Relaxed structures: Hf2TiN3

One point defect at a time was put into Hf2TiN3: Hf-on-Ti antisite; Hf vacancy (site 1 of 2). The perfect cell has 36 atoms. Its lattice was held, and the atoms relaxed.

Hf2TiN3 (C2/m), relaxed in PBE (VASP):
{"group": "C2/m", "cell": {"a": 10.464, "b": 3.158, "c": 8.905, "beta": 115.34}, "sites": [["Hf", "4i", 0.0028, 0, 0.7615], ["Hf", "4i", 0.1688, 0.5, 0.5896], ["N", "2a", 0, 0, 0], ["N", "2c", 0, 0, 0.5], ["N", "4i", 0.1646, 0.5, 0.3293], ["N", "4i", 0.1696, 0.5, 0.8385], ["Ti", "4i", 0.1735, 0.5, 0.0808]]}

A neutral Hf-on-Ti antisite in Hf2TiN3 (C2/m), 36-atom cell, relaxed in PBE (VASP):
36
Lattice="5.2319 -4.7375 -0.0021 5.2319 4.7375 -0.0021 -3.8083 0 8.0495" pbc="T T T"
N 5.23 -1.579 -0.002
N 0.009 0.01 0.006
N 5.241 1.569 0.004
Ti 1.513 -1.579 0.654
Ti 6.668 0.029 0.653
Ti 1.436 1.55 0.655
N 8.065 -1.579 1.32
N 2.839 0.002 1.298
N 8.07 1.577 1.296
Hf 4.287 -1.579 1.925
Hf 4.296 -4.716 1.956
Hf 4.296 1.558 1.956
N 5.696 3.158 2.645
N 5.704 -3.153 2.65
N 5.704 -0.006 2.65
Hf 7.128 -1.579 3.306
Hf 1.899 -0.006 3.305
Hf 7.131 1.585 3.303
N 3.328 -1.579 4.021
N 8.554 -0.005 4.018
N 3.322 1.584 4.02
Hf -0.47 -1.579 4.743
Hf 4.752 0.013 4.713
Hf -0.48 1.566 4.715
N 0.957 -3.162 5.395
N 0.957 0.004 5.395
N 0.961 3.158 5.381
Hf 2.341 -1.579 6.109
Hf -2.847 0.014 6.109
Hf 2.385 1.566 6.107
N -1.421 -1.579 6.748
N 3.813 0.007 6.743
N -1.418 1.572 6.745
Ti -0.054 -3.118 7.402
Hf 5.21 -1.579 7.404
Ti -0.054 -0.04 7.402

A neutral Hf vacancy (site 1 of 2) in Hf2TiN3 (C2/m), 36-atom cell, relaxed in PBE (VASP):
35
Lattice="5.2319 -4.7375 -0.0021 5.2319 4.7375 -0.0021 -3.8083 0 8.0495" pbc="T T T"
N 0.011 0 0.005
Ti 1.514 -1.62 0.632
Ti 1.514 1.62 0.632
Ti 6.706 0 0.653
N 8.066 -1.574 1.306
N 2.825 0 1.299
N 8.066 1.574 1.306
Hf 9.505 0 1.92
Hf 4.292 -1.552 1.959
Hf 4.292 1.552 1.959
N 5.713 0 2.566
N 5.695 -3.166 2.668
N 5.695 3.166 2.668
Hf 7.059 -1.539 3.332
Hf 1.954 0 3.34
Hf 7.059 1.539 3.332
N 3.27 -1.646 3.987
N -1.907 0 4.039
N 3.27 1.646 3.987
Hf 4.752 -3.085 4.76
Hf 4.752 3.085 4.76
N 0.996 -3.102 5.414
N 0.955 0 5.379
N 0.996 3.102 5.414
Hf 2.448 -1.529 6.112
Hf 7.499 0 6.077
Hf 2.448 1.529 6.112
N -1.416 -1.568 6.739
N -1.416 1.568 6.739
N 3.844 0 6.788
Ti 5.163 -1.519 7.357
Ti -0.043 0 7.411
Ti 5.163 1.519 7.357
N 1.434 -1.577 8.044
N 1.434 1.577 8.044
